Relaxed structures: Pd3Ag4

In Pd3Ag4, a fraction x of the Ag atoms was replaced by Hg. Every composition used one cell of 14 atoms with 8 of these sites, and the atoms and the lattice relaxed.

Pd3Ag4 (Immm), relaxed in PBEsol (VASP):
{"group": "Immm", "cell": {"a": 2.804, "b": 3.973, "c": 19.646}, "sites": [["Ag", "4i", 0, 0, 0.2867], ["Ag", "4i", 0, 0, 0.4289], ["Pd", "2a", 0, 0, 0], ["Pd", "4i", 0, 0, 0.1421]]}

Pd3Ag4 (Immm), relaxed in BEEF-vdW (VASP):
{"group": "Immm", "cell": {"a": 2.913, "b": 4.067, "c": 20.36}, "sites": [["Ag", "4i", 0, 0, 0.2868], ["Ag", "4i", 0, 0, 0.429], ["Pd", "2a", 0, 0, 0], ["Pd", "4i", 0, 0, 0.1423]]}

Pd6Ag7Hg (C2), relaxed in PBEsol (VASP):
{"group": "C2", "cell": {"a": 4.865, "b": 19.761, "c": 4.867, "beta": 108.28}, "sites": [["Ag", "2a", 0, 0.2864, 0], ["Ag", "2a", 0, 0.4294, 0], ["Ag", "2a", 0, 0.5705, 0], ["Ag", "2a", 0, 0.7116, 0], ["Ag", "2b", 0, 0.0711, 0.5], ["Ag", "2b", 0, 0.2118, 0.5], ["Ag", "2b", 0, 0.9309, 0.5], ["Hg", "2b", 0, 0.7875, 0.5], ["Pd", "2a", 0, 0.0003, 0], ["Pd", "2a", 0, 0.1414, 0], ["Pd", "2a", 0, 0.8583, 0], ["Pd", "2b", 0, 0.3585, 0.5], ["Pd", "2b", 0, 0.5005, 0.5], ["Pd", "2b", 0, 0.6418, 0.5]]}

Pd6Ag7Hg (C2), relaxed in BEEF-vdW (VASP):
{"group": "C2", "cell": {"a": 5.015, "b": 20.422, "c": 5.016, "beta": 107.66}, "sites": [["Ag", "2a", 0, 0.2864, 0], ["Ag", "2a", 0, 0.4294, 0], ["Ag", "2a", 0, 0.5705, 0], ["Ag", "2a", 0, 0.7114, 0], ["Ag", "2b", 0, 0.0711, 0.5], ["Ag", "2b", 0, 0.2116, 0.5], ["Ag", "2b", 0, 0.9311, 0.5], ["Hg", "2b", 0, 0.7879, 0.5], ["Pd", "2a", 0, 0.0002, 0], ["Pd", "2a", 0, 0.1415, 0], ["Pd", "2a", 0, 0.858, 0], ["Pd", "2b", 0, 0.3582, 0.5], ["Pd", "2b", 0, 0.5005, 0.5], ["Pd", "2b", 0, 0.6422, 0.5]]}

Pd3Ag2Hg2 (C2/c), relaxed in PBEsol (VASP):
{"group": "C2/c", "cell": {"a": 4.815, "b": 20.633, "c": 4.825, "beta": 104.43}, "sites": [["Ag", "4e", 0, 0.1802, 0.25], ["Ag", "4e", 0, 0.464, 0.25], ["Hg", "4e", 0, 0.0405, 0.25], ["Hg", "4e", 0, 0.321, 0.25], ["Pd", "4e", 0, 0.1086, 0.75], ["Pd", "4e", 0, 0.2499, 0.75], ["Pd", "4e", 0, 0.3913, 0.75]]}

Pd3Ag2Hg2 (C2/c), relaxed in BEEF-vdW (VASP):
{"group": "C2/c", "cell": {"a": 4.895, "b": 21.89, "c": 4.905, "beta": 102.28}, "sites": [["Ag", "4e", 0, 0.1806, 0.25], ["Ag", "4e", 0, 0.4634, 0.25], ["Hg", "4e", 0, 0.0424, 0.25], ["Hg", "4e", 0, 0.3205, 0.25], ["Pd", "4e", 0, 0.1101, 0.75], ["Pd", "4e", 0, 0.25, 0.75], ["Pd", "4e", 0, 0.3905, 0.75]]}

Pd3AgHg3 (C2/m), relaxed in PBEsol (VASP):
{"group": "C2/m", "cell": {"a": 4.749, "b": 21.705, "c": 4.736, "beta": 101.62}, "sites": [["Ag", "4g", 0, 0.2858, 0], ["Hg", "4g", 0, 0.4271, 0], ["Hg", "4h", 0, 0.0707, 0.5], ["Hg", "4h", 0, 0.2114, 0.5], ["Pd", "2a", 0, 0, 0], ["Pd", "2d", 0, 0.5, 0.5], ["Pd", "4g", 0, 0.1415, 0], ["Pd", "4h", 0, 0.3588, 0.5]]}

Pd3AgHg3 (C2/m), relaxed in BEEF-vdW (VASP):
{"group": "C2/m", "cell": {"a": 4.883, "b": 22.656, "c": 4.868, "beta": 100.95}, "sites": [["Ag", "4g", 0, 0.2866, 0], ["Hg", "4g", 0, 0.4272, 0], ["Hg", "4h", 0, 0.0701, 0.5], ["Hg", "4h", 0, 0.2099, 0.5], ["Pd", "2a", 0, 0, 0], ["Pd", "2d", 0, 0.5, 0.5], ["Pd", "4g", 0, 0.1409, 0], ["Pd", "4h", 0, 0.3598, 0.5]]}

Pd3Hg4 (Immm), relaxed in r2SCAN (VASP):
{"group": "Immm", "cell": {"a": 3.044, "b": 3.723, "c": 22.934}, "sites": [["Hg", "4i", 0, 0, 0.295], ["Hg", "4i", 0, 0, 0.4322], ["Pd", "2a", 0, 0, 0], ["Pd", "4i", 0, 0, 0.1349]]}
